Relaxed structures: BeCdZnTe3

One point defect at a time was put into BeCdZnTe3: Cd-on-Zn antisite; Te-on-Zn antisite; Te-on-Cd antisite. The perfect cell has 24 atoms. Its lattice was held, and the atoms relaxed.

A neutral Cd-on-Zn antisite in BeCdZnTe3 (P3m1), 24-atom cell, relaxed in HSE06 (VASP):
{"group": "P3m1", "cell": {"a": 8.614, "c": 10.719}, "sites": [["Be", "1b", "1/3", "2/3", 0.8435], ["Be", "3d", 0.3357, 0.1678, 0.8383], ["Cd", "1a", 0, 0, 0.1614], ["Cd", "1c", "2/3", "1/3", 0.5085], ["Cd", "3d", 0.1707, 0.3414, 0.5159], ["Te", "1a", 0, 0, 0.4189], ["Te", "1b", "1/3", "2/3", 0.0689], ["Te", "1c", "2/3", "1/3", 0.7695], ["Te", "3d", 0.0004, 0.5002, 0.3971], ["Te", "3d", 0.1677, 0.3354, 0.7768], ["Te", "3d", 0.3443, 0.1721, 0.0633], ["Zn", "3d", 0.0004, 0.5002, 0.1518]]}

A neutral Cd-on-Zn antisite in BeCdZnTe3 (P3m1), 24-atom cell, relaxed in PBEsol (GPAW):
{"group": "P3m1", "cell": {"a": 8.527, "c": 10.587}, "sites": [["Be", "1b", "1/3", "2/3", 0.8425], ["Be", "3d", 0.3354, 0.1677, 0.8369], ["Cd", "1a", 0, 0, 0.1621], ["Cd", "1c", "2/3", "1/3", 0.5082], ["Cd", "3d", 0.171, 0.342, 0.5157], ["Te", "1a", 0, 0, 0.4197], ["Te", "1b", "1/3", "2/3", 0.0704], ["Te", "1c", "2/3", "1/3", 0.7687], ["Te", "3d", 0.0003, 0.5002, 0.397], ["Te", "3d", 0.1677, 0.3354, 0.7765], ["Te", "3d", 0.3444, 0.1722, 0.0645], ["Zn", "3d", 0.0005, 0.5003, 0.1521]]}

A neutral Cd-on-Zn antisite in BeCdZnTe3 (P3m1), 24-atom cell, relaxed in r2SCAN (VASP):
{"group": "P3m1", "cell": {"a": 8.616, "c": 10.713}, "sites": [["Be", "1b", "1/3", "2/3", 0.8442], ["Be", "3d", 0.3356, 0.1678, 0.8384], ["Cd", "1a", 0, 0, 0.1636], ["Cd", "1c", "2/3", "1/3", 0.5077], ["Cd", "3d", 0.1715, 0.3431, 0.5156], ["Te", "1a", 0, 0, 0.4209], ["Te", "1b", "1/3", "2/3", 0.0705], ["Te", "1c", "2/3", "1/3", 0.7686], ["Te", "3d", 0.0002, 0.5001, 0.3955], ["Te", "3d", 0.1678, 0.3356, 0.7765], ["Te", "3d", 0.3444, 0.1722, 0.0645], ["Zn", "3d", 0.0002, 0.5001, 0.151]]}

A neutral Te-on-Zn antisite in BeCdZnTe3 (P3m1), 24-atom cell, relaxed in HSE06 (VASP):
{"group": "P3m1", "cell": {"a": 8.614, "c": 10.719}, "sites": [["Be", "1b", "1/3", "2/3", 0.8423], ["Be", "3d", 0.3457, 0.1729, 0.8363], ["Cd", "1c", "2/3", "1/3", 0.4928], ["Cd", "3d", 0.1579, 0.3158, 0.5251], ["Te", "1a", 0, 0, 0.0684], ["Te", "1a", 0, 0, 0.4019], ["Te", "1b", "1/3", "2/3", 0.0701], ["Te", "1c", "2/3", "1/3", 0.755], ["Te", "3d", 0.0131, 0.5065, 0.4103], ["Te", "3d", 0.1676, 0.3352, 0.7847], ["Te", "3d", 0.3826, 0.1913, 0.0622], ["Zn", "3d", 0.0147, 0.5073, 0.1712]]}

A neutral Te-on-Zn antisite in BeCdZnTe3 (P3m1), 24-atom cell, relaxed in PBEsol (GPAW):
{"group": "P3m1", "cell": {"a": 8.527, "c": 10.587}, "sites": [["Be", "1b", "1/3", "2/3", 0.8393], ["Be", "3d", 0.3455, 0.1727, 0.836], ["Cd", "1c", "2/3", "1/3", 0.4903], ["Cd", "3d", 0.155, 0.3101, 0.5251], ["Te", "1a", 0, 0, 0.0651], ["Te", "1a", 0, 0, 0.3927], ["Te", "1b", "1/3", "2/3", 0.0699], ["Te", "1c", "2/3", "1/3", 0.753], ["Te", "3d", 0.0155, 0.5078, 0.413], ["Te", "3d", 0.1671, 0.3341, 0.7845], ["Te", "3d", 0.3861, 0.193, 0.0645], ["Zn", "3d", 0.0162, 0.5081, 0.1734]]}

A neutral Te-on-Zn antisite in BeCdZnTe3 (P3m1), 24-atom cell, relaxed in r2SCAN (VASP):
{"group": "P3m1", "cell": {"a": 8.616, "c": 10.713}, "sites": [["Be", "1b", "1/3", "2/3", 0.8428], ["Be", "3d", 0.3463, 0.1732, 0.8363], ["Cd", "1c", "2/3", "1/3", 0.4909], ["Cd", "3d", 0.1579, 0.3158, 0.5251], ["Te", "1a", 0, 0, 0.0704], ["Te", "1a", 0, 0, 0.402], ["Te", "1b", "1/3", "2/3", 0.0717], ["Te", "1c", "2/3", "1/3", 0.7535], ["Te", "3d", 0.0134, 0.5067, 0.4093], ["Te", "3d", 0.1677, 0.3355, 0.7843], ["Te", "3d", 0.383, 0.1915, 0.0635], ["Zn", "3d", 0.0142, 0.5071, 0.171]]}

A neutral Te-on-Cd antisite in BeCdZnTe3 (P3m1), 24-atom cell, relaxed in HSE06 (VASP):
24
Lattice="8.6139 0 0 -4.3069 7.4598 0 0 0 10.7193" pbc="T T T"
Te 0.126 2.551 0.739
Te 4.445 2.573 0.677
Te 2.147 6.22 0.736
Te -2.041 6.303 0.739
Zn 6.596 1.267 1.52
Zn 4.388 5.091 1.523
Zn 2.348 1.362 1.661
Zn 0.01 4.986 1.721
Te 1.799 1.044 4.136
Te 6.25 1.323 4.188
Te 4.269 4.751 4.187
Te 0.112 5.043 4.33
Cd 4.008 0.108 5.451
Cd 2.092 3.424 5.452
Cd -2.019 3.808 5.512
Te 3.467 6.973 5.76
Te 4.353 0.056 8.27
Te -2.079 3.778 8.304
Te 2.22 3.75 8.27
Te 0.068 0.046 8.593
Be 4.358 2.522 8.977
Be 0.086 2.562 9.048
Be -2.051 6.262 9.049
Be 2.21 6.255 9.016

A neutral Te-on-Cd antisite in BeCdZnTe3 (P3m1), 24-atom cell, relaxed in PBEsol (GPAW):
24
Lattice="8.5267 0 0 -4.2634 7.3843 0 0 0 10.5869" pbc="T T T"
Te 0.132 2.518 0.747
Te 4.413 2.553 0.689
Te -2.021 6.247 0.747
Te 2.125 6.155 0.719
Zn 6.534 1.244 1.531
Zn 4.34 5.044 1.53
Zn 2.337 1.354 1.654
Zn 0.015 4.937 1.702
Te 1.671 0.969 4.075
Te 4.248 4.648 4.149
Te 6.146 1.362 4.15
Te 0.182 5.033 4.277
Cd 3.916 0.148 5.366
Cd 2.081 3.324 5.366
Cd -1.935 3.811 5.432
Te 3.378 6.877 5.736
Te 4.309 0.061 8.146
Te 2.203 3.709 8.146
Te -2.051 3.744 8.192
Te 0.083 0.054 8.496
Be 2.188 6.191 8.848
Be 4.319 2.498 8.855
Be 0.088 2.554 8.925
Be -2.012 6.192 8.924

A neutral Te-on-Cd antisite in BeCdZnTe3 (P3m1), 24-atom cell, relaxed in r2SCAN (VASP):
24
Lattice="8.6158 0 0 -4.3079 7.4615 0 0 0 10.7134" pbc="T T T"
Te 4.448 2.572 0.688
Te 0.124 2.55 0.752
Te 2.149 6.221 0.756
Te -2.046 6.302 0.752
Zn 6.597 1.267 1.533
Zn 4.388 5.086 1.534
Zn 2.35 1.362 1.659
Zn 0.006 4.985 1.722
Te 1.779 1.035 4.118
Te 6.235 1.348 4.176
Te 4.284 4.734 4.176
Te 0.129 5.054 4.315
Cd 3.996 0.118 5.439
Cd 2.101 3.411 5.437
Cd -1.999 3.822 5.501
Te 3.456 6.973 5.765
Te 4.353 0.055 8.257
Te -2.078 3.779 8.29
Te 2.221 3.751 8.256
Te 0.069 0.045 8.586
Be 4.358 2.521 8.971
Be 0.087 2.569 9.045
Be -2.044 6.259 9.046
Be 2.21 6.255 9.019
